Relaxed structures: Cu2CdSiTe4

In Cu2CdSiTe4, one Cd atom in 4 was replaced by Sc or Re. All runs used one cell of 32 atoms, in which the atoms and the lattice relaxed.

Cu2CdSiTe4 (I-42m), relaxed in HSEsol:
{"group": "I-42m", "cell": {"a": 6.088, "c": 11.761}, "sites": [["Cd", "2a", 0, 0, 0], ["Cu", "4d", 0, 0.5, 0.25], ["Si", "2b", 0, 0, 0.5], ["Te", "8i", 0.2294, 0.2294, 0.6335]]}

Sc substituting for Cd in Cu2CdSiTe4 (I-42m), 1 in 4, spin-polarized, relaxed in r2SCAN:
{"group": "I-4m2", "cell": {"a": 8.735, "c": 23.605}, "sites": [["Cd", "2b", 0, 0, 0.5], ["Cd", "2c", 0, 0.5, 0.25], ["Cd", "2d", 0, 0.5, 0.75], ["Cu", "16j", 0.2488, 0.2506, 0.8747], ["Sc", "2a", 0, 0, 0], ["Si", "4e", 0, 0, 0.2508], ["Si", "4f", 0, 0.5, 0.5001], ["Te", "8i", 0, 0.229, 0.8165], ["Te", "8i", 0, 0.2305, 0.3178], ["Te", "8i", 0, 0.2679, 0.0672], ["Te", "8i", 0, 0.2701, 0.5677]]}

Sc substituting for Cd in Cu2CdSiTe4 (I-42m), 1 in 4, spin-polarized, relaxed in PBEsol (doubtful):
{"group": "I-4m2", "cell": {"a": 8.649, "c": 23.457}, "sites": [["Cd", "2b", 0, 0, 0.5], ["Cd", "2c", 0, 0.5, 0.25], ["Cd", "2d", 0, 0.5, 0.75], ["Cu", "16j", 0.2483, 0.2508, 0.8746], ["Sc", "2a", 0, 0, 0], ["Si", "4e", 0, 0, 0.2512], ["Si", "4f", 0, 0.5, 0], ["Te", "8i", 0, 0.2304, 0.8168], ["Te", "8i", 0, 0.2327, 0.3186], ["Te", "8i", 0, 0.2647, 0.0681], ["Te", "8i", 0, 0.2683, 0.5683]]}

Sc substituting for Cd in Cu2CdSiTe4 (I-42m), 1 in 4, spin-polarized, relaxed in HSEsol:
{"group": "I-4m2", "cell": {"a": 8.666, "c": 23.314}, "sites": [["Cd", "2b", 0, 0, 0.5], ["Cd", "2c", 0, 0.5, 0.25], ["Cd", "2d", 0, 0.5, 0.75], ["Cu", "16j", 0.2495, 0.2505, 0.875], ["Sc", "2a", 0, 0, 0], ["Si", "4e", 0, 0, 0.2503], ["Si", "4f", 0, 0.5, 0.0006], ["Te", "8i", 0, 0.2291, 0.8166], ["Te", "8i", 0, 0.2296, 0.3171], ["Te", "8i", 0, 0.2712, 0.0668], ["Te", "8i", 0, 0.2718, 0.5668]]}

Re substituting for Cd in Cu2CdSiTe4 (I-42m), 1 in 4, spin-polarized, relaxed in r2SCAN (doubtful: the k-mesh, or the interpolation on it, may be too coarse):
{"group": "I-4m2", "cell": {"a": 8.651, "c": 23.632}, "sites": [["Cd", "2b", 0, 0, 0.5], ["Cd", "2c", 0, 0.5, 0.25], ["Cd", "2d", 0, 0.5, 0.75], ["Cu", "16j", 0.245, 0.2469, 0.1236], ["Re", "2a", 0, 0, 0], ["Si", "4e", 0, 0, 0.2529], ["Si", "4f", 0, 0.5, 0.5004], ["Te", "8i", 0, 0.2279, 0.8158], ["Te", "8i", 0, 0.2348, 0.3201], ["Te", "8i", 0, 0.2484, 0.0614], ["Te", "8i", 0, 0.2705, 0.5679]]}

Re substituting for Cd in Cu2CdSiTe4 (I-42m), 1 in 4, spin-polarized, relaxed in PBEsol (doubtful):
{"group": "I-4m2", "cell": {"a": 8.575, "c": 23.484}, "sites": [["Cd", "2b", 0, 0, 0.5], ["Cd", "2c", 0, 0.5, 0.25], ["Cd", "2d", 0, 0.5, 0.75], ["Cu", "16j", 0.2462, 0.2463, 0.1238], ["Re", "2a", 0, 0, 0], ["Si", "4e", 0, 0, 0.2531], ["Si", "4f", 0, 0.5, 0.0009], ["Te", "8i", 0, 0.2297, 0.8162], ["Te", "8i", 0, 0.2367, 0.3209], ["Te", "8i", 0, 0.2431, 0.0627], ["Te", "8i", 0, 0.2698, 0.568]]}
